Mo4CoPt2Ni (Amm2)

This crystal was modelled from Mo4RhPt2Ni (Amm2; itself made from MoPt by substitution) by replacing Rh by Co.

How was it computed?
VASP relaxed the cell in r2SCAN, with PBE PAW potentials (Co, Ni, Mo_sv, Pt), a 500 eV cutoff, Gaussian smearing of 0.1 eV. A copy was also relaxed with PBEsol (VASP) and the machine-learned potential MACE-MPA-0.

Computing times, on virtual CPUs of a shared Intel Xeon server
Method | k-points | One run
r2SCAN (VASP) | 8×8×8 | 4 min on 8 CPUs
PBEsol (VASP) | 8×8×8 | 2.9 min on 2 CPUs
TM (VASP) | 8×8×8 | 4.8 min on 6 CPUs
MACE-MPA-0 | n/a | under 1 s on 1 CPU
One run is the wall time to compute the 8-atom cell from scratch, at fixed geometry with those k-points, plus any analysis of its bands, orbitals and charges, which differs between methods.

The properties listed below are for a state with no moment on Co or Ni. The density of states is a broadened average over interpolated bands, and can be 20% or more from the value at the Fermi level itself.

Where are the atoms?
data_Mo4CoPt2Ni
_symmetry_space_group_name_H-M 'Amm2'
_symmetry_Int_Tables_number 38
_cell_length_a 4.406
_cell_length_b 5.425
_cell_length_c 9.448
_cell_angle_alpha 90
_cell_angle_beta 90
_cell_angle_gamma 90
loop_
_atom_site_label
_atom_site_fract_x
_atom_site_fract_y
_atom_site_fract_z
Ni1 0.5 0 0.1664
Mo1 0 0 0.3255
Mo2 0.5 0 0.6721
Mo3 0 0.2528 0.0826
Co1 0 0 0.8384
Pt1 0.5 0.2551 0.4163

What is known of its stability?
At 0 K, MACE-MPA-0 finds no imaginary vibration in a supercell of 64 atoms.

What does the calculation predict?
Method | Formation energy (eV/atom) | Volume per atom (Å³) | Bulk modulus (GPa) | Density of states at E_F (states/eV per atom)
r2SCAN | −0.002 | 14.12 | n/a | 0.97
PBEsol | −0.079 | 13.85 | n/a | 1.01
MACE-MPA-0 | −0.075 | 14.22 | 249 | n/a

It has no band gap in r2SCAN.